Relaxed structures: Fe5Si3

Biaxial strain was applied to Fe5Si3 in the (0001) plane. Positive strain is tensile. The atoms and the rest of the lattice relaxed, so that the only stress is the imposed one.

Fe5Si3 (P63/mcm), -1.2% biaxial strain in the (0001) plane, spin-polarized, relaxed in PBEsol (VASP):
{"group": "P6_3/mcm", "cell": {"a": 6.538, "c": 4.655}, "sites": [["Fe", "4d", "1/3", "2/3", 0], ["Fe", "6g", 0, 0.2365, 0.25], ["Si", "6g", 0, 0.3966, 0.75]]}

Fe5Si3 (P63/mcm), -2.4% biaxial strain in the (0001) plane, spin-polarized, relaxed in PBEsol (VASP):
{"group": "P6_3/mcm", "cell": {"a": 6.458, "c": 4.695}, "sites": [["Fe", "4d", "1/3", "2/3", 0], ["Fe", "6g", 0, 0.2349, 0.25], ["Si", "6g", 0, 0.398, 0.75]]}

Fe5Si3 (P63/mcm), -3.6% biaxial strain in the (0001) plane, spin-polarized, relaxed in PBEsol (VASP):
{"group": "P6_3/mcm", "cell": {"a": 6.379, "c": 4.752}, "sites": [["Fe", "4d", "1/3", "2/3", 0], ["Fe", "6g", 0, 0.234, 0.25], ["Si", "6g", 0, 0.3997, 0.75]]}

Fe5Si3 (P63/mcm), -3.6% biaxial strain in the (0001) plane, other dimensions held, spin-polarized, relaxed in PBEsol (VASP):
{"group": "P6_3/mcm", "cell": {"a": 6.379, "c": 4.623}, "sites": [["Fe", "4d", "1/3", "2/3", 0], ["Fe", "6g", 0, 0.2341, 0.25], ["Si", "6g", 0, 0.3984, 0.75]]}
